Relaxed structures: PtTe

The amount of Sb in PtTe was varied, by putting it in place of one Te atom in cells of 28, 16 and 8 atoms. In each cell the atoms and the lattice relaxed.

Sb substituting for Te in PtTe (R-3m), 7.14% Sb, relaxed in PBE+D3(BJ) (VASP):
{"group": "R3", "cell": {"a": 10.491, "c": 19.633}, "sites": [["Pt", "3a", 0, 0, 0.2271], ["Pt", "3a", 0, 0, 0.4868], ["Pt", "9b", 0.0463, 0.2382, 0.8946], ["Pt", "9b", 0.0499, 0.2384, 0.1522], ["Pt", "9b", 0.1411, 0.7128, 0.4871], ["Pt", "9b", 0.144, 0.7157, 0.2283], ["Sb", "3a", 0, 0, 0.9581], ["Te", "3a", 0, 0, 0.7585], ["Te", "9b", 0.0481, 0.2381, 0.4234], ["Te", "9b", 0.0493, 0.2391, 0.6251], ["Te", "9b", 0.1434, 0.7156, 0.9572], ["Te", "9b", 0.1454, 0.7156, 0.7552]]}

Sb substituting for Te in PtTe (R-3m), 12.5% Sb, relaxed in PBE+D3(BJ) (VASP):
{"group": "R3m", "cell": {"a": 7.925, "c": 19.653}, "sites": [["Pt", "3a", 0, 0, 0.3726], ["Pt", "3a", 0, 0, 0.6238], ["Pt", "9b", 0.0006, 0.5003, 0.631], ["Pt", "9b", 0.006, 0.503, 0.3705], ["Sb", "3a", 0, 0, 0.0971], ["Te", "3a", 0, 0, 0.9004], ["Te", "9b", 0.0076, 0.5038, 0.8987], ["Te", "9b", 0.1673, 0.3346, 0.4352]]}

Sb substituting for Te in PtTe (R-3m), 25% Sb, relaxed in PBE+D3(BJ) (VASP):
8
Lattice="-1.9827 3.4341 0 1.9827 3.4341 0 0 -2.2894 -13.0304" pbc="T T T"
Pt 0 0 -12.293
Te 0 4.579 -11.025
Sb 0 2.289 -8.495
Pt 0 0 -7.266
Pt 0 4.579 -5.795
Te 0 2.289 -4.55
Te 0 0 -1.97
Pt 0 4.579 -0.728
